Relaxed structures: HfNb3N4

Hydrostatic pressure was applied to HfNb3N4. The atoms and the lattice relaxed at each pressure.

HfNb3N4 (R-3m), unstable to distortion according to a learned potential, relaxed in PBEsol (Quantum ESPRESSO):
{"group": "R-3m", "cell": {"a": 3.115, "c": 30.565}, "sites": [["Hf", "3b", 0, 0, 0.5], ["N", "6c", 0, 0, 0.1246], ["N", "6c", 0, 0, 0.3738], ["Nb", "3a", 0, 0, 0], ["Nb", "6c", 0, 0, 0.2513]]}

HfNb3N4 (R-3m), at 2 GPa, relaxed in PBEsol (Quantum ESPRESSO):
{"group": "R-3m", "cell": {"a": 3.109, "c": 30.489}, "sites": [["Hf", "3b", 0, 0, 0.5], ["N", "6c", 0, 0, 0.1246], ["N", "6c", 0, 0, 0.3738], ["Nb", "3a", 0, 0, 0], ["Nb", "6c", 0, 0, 0.2512]]}

HfNb3N4 (R-3m), at 4 GPa, relaxed in PBEsol (Quantum ESPRESSO):
{"group": "R-3m", "cell": {"a": 3.103, "c": 30.429}, "sites": [["Hf", "3b", 0, 0, 0.5], ["N", "6c", 0, 0, 0.1246], ["N", "6c", 0, 0, 0.3738], ["Nb", "3a", 0, 0, 0], ["Nb", "6c", 0, 0, 0.2512]]}

HfNb3N4 (R-3m), at 6 GPa, relaxed in PBEsol (Quantum ESPRESSO):
{"group": "R-3m", "cell": {"a": 3.097, "c": 30.375}, "sites": [["Hf", "3b", 0, 0, 0.5], ["N", "6c", 0, 0, 0.1246], ["N", "6c", 0, 0, 0.3738], ["Nb", "3a", 0, 0, 0], ["Nb", "6c", 0, 0, 0.2512]]}

HfNb3N4 (R-3m), at 8 GPa, relaxed in PBEsol (Quantum ESPRESSO):
{"group": "R-3m", "cell": {"a": 3.091, "c": 30.317}, "sites": [["Hf", "3b", 0, 0, 0.5], ["N", "6c", 0, 0, 0.1245], ["N", "6c", 0, 0, 0.3739], ["Nb", "3a", 0, 0, 0], ["Nb", "6c", 0, 0, 0.2512]]}
